Computed properties of PtAuPd2Zn4 (Pmmm)

PtAuPd2Zn4 was derived from CoAuCu2Zn4 (Pmmm; itself made from NiCuZn2 by substitution) by replacing Co by Pt, then replacing Cu by Pd.

We optimised the atoms and lattice with plane-wave PBEsol in GPAW, keeping the symmetry. For comparison we relaxed it with the machine-learned potential PET-OMat-S.

Computing times, on virtual CPUs of a shared server
Method | k-points | One run
PBEsol (GPAW) | 11×7×7 | 6.9 min on 8 CPUs
PET-OMat-S | n/a | under 1 s on 1 CPU
One run is the wall time to compute the 8-atom cell from scratch, at fixed geometry with those k-points, plus any analysis of its bands, orbitals and charges, which differs between methods.

The density of states is a broadened average over interpolated bands, and can be 20% or more from the value at the Fermi level itself.

data_PtAuPd2Zn4
_symmetry_space_group_name_H-M 'Pmmm'
_symmetry_Int_Tables_number 47
_cell_length_a 3.545
_cell_length_b 5.65
_cell_length_c 5.666
_cell_angle_alpha 90
_cell_angle_beta 90
_cell_angle_gamma 90
loop_
_atom_site_label
_atom_site_fract_x
_atom_site_fract_y
_atom_site_fract_z
Pt1 0 0 0.5
Pd1 0 0 0
Pd2 0 0.5 0
Zn1 0.5 0.2428 0.2426
Au1 0 0.5 0.5

At 0 K, PET-OMat-S finds no imaginary vibration in a supercell of 64 atoms.

Formation energy (eV/atom): PBEsol gives −0.486, PET-OMat-S gives −0.484
Volume per atom (Å³): PBEsol gives 14.18, PET-OMat-S gives 14.90
Bulk modulus (GPa): PET-OMat-S gives 141
Density of states at E_F (states/eV per atom): PBEsol gives 0.26

It has no band gap in PBEsol.